Relaxed structures: PbSe

In PbSe, one Se atom in 16 was replaced by N or Br. All runs used one cell of 32 atoms, in which the atoms and the lattice relaxed.

N substituting for Se in PbSe (Fm-3m), 1 in 16, relaxed in r2SCAN:
32
Lattice="8.7111 -5.0294 -3.5869 -8.6655 -4.9884 -3.5331 -0.0126 9.9988 -3.5331" pbc="T T T"
Pb 0.018 -0.011 -10.433
Se -2.137 -1.281 -8.673
Se 2.224 -1.284 -8.733
Se -4.293 2.478 -8.661
Se 0.04 2.491 -8.673
Se 0.029 -4.952 -8.636
Se 4.303 2.451 -8.636
Pb 0.037 -2.637 -7.021
Pb -6.379 1.296 -7.009
Pb 2.302 1.287 -7.021
Pb -4.312 4.876 -7.009
Pb -2.16 -6.257 -6.891
Pb 2.215 -6.272 -6.943
Pb -4.331 -2.498 -6.888
Pb 4.345 -2.509 -6.908
Pb 6.539 1.217 -6.943
Pb -0.003 4.999 -6.888
Pb 4.339 4.999 -6.891
Pb -1.707 0.985 -6.502
Se 2.186 -3.78 -5.156
Se 4.367 -0.003 -5.156
Se -6.498 -3.784 -5.138
Se 6.505 -3.756 -5.106
Se -2.122 -3.731 -5.147
Se -4.311 0.023 -5.135
Se -2.175 3.722 -5.135
Se 2.17 3.703 -5.147
Se 0.028 7.519 -5.138
N -0.272 0.157 -4.683
Pb 1.676 -0.968 -3.74
Pb -1.927 -1.049 -3.511
Pb -0.055 2.193 -3.511

N substituting for Se in PbSe (Fm-3m), 1 in 16, relaxed in PBEsol:
32
Lattice="8.5811 -4.9543 -3.5169 -8.5628 -4.9374 -3.4962 -0.0055 9.8843 -3.4962" pbc="T T T"
Pb -0.003 0.002 -10.306
Se 2.166 -1.25 -8.589
Se 0.013 -4.903 -8.53
Se -2.139 -1.25 -8.543
Se -4.203 2.426 -8.516
Se 4.252 2.44 -8.53
Se 0.013 2.478 -8.543
Pb 0.016 -2.563 -6.902
Pb -6.328 1.271 -6.906
Pb 2.228 1.267 -6.902
Pb -4.265 4.844 -6.906
Pb -2.146 -6.177 -6.807
Pb 2.167 -6.19 -6.849
Pb -4.293 -2.465 -6.798
Pb 4.279 -2.471 -6.808
Pb 6.444 1.218 -6.849
Pb -0.012 4.95 -6.798
Pb 4.276 4.947 -6.807
Pb -1.732 1 -6.495
Se -6.432 -3.732 -5.054
Se -2.118 -3.685 -5.064
Se 2.132 -3.712 -5.054
Se -4.277 0.026 -5.053
Se 4.28 0.009 -5.054
Se -2.161 3.691 -5.053
Se 2.132 3.676 -5.064
Se 0.016 7.437 -5.054
Se 6.411 -3.701 -5.029
N -0.223 0.128 -4.707
Pb 1.69 -0.976 -3.693
Pb -1.892 -1.047 -3.501
Pb -0.04 2.162 -3.501

Br substituting for Se in PbSe (Fm-3m), 1 in 16, relaxed in r2SCAN:
{"group": "Im-3m", "cell": {"a": 12.394}, "sites": [["Br", "2a", 0, 0, 0], ["Pb", "8c", 0.25, 0.25, 0.25], ["Pb", "12d", 0, 0.25, 0.5], ["Pb", "12e", 0, 0, 0.2605], ["Se", "6b", 0, 0, 0.5], ["Se", "24h", 0, 0.2498, 0.2498]]}

Br substituting for Se in PbSe (Fm-3m), 1 in 16, relaxed in PBEsol:
{"group": "Im-3m", "cell": {"a": 12.241}, "sites": [["Br", "2a", 0, 0, 0], ["Pb", "8c", 0.25, 0.25, 0.25], ["Pb", "12d", 0, 0.25, 0.5], ["Pb", "12e", 0, 0, 0.2596], ["Se", "6b", 0, 0, 0.5], ["Se", "24h", 0, 0.2497, 0.2497]]}
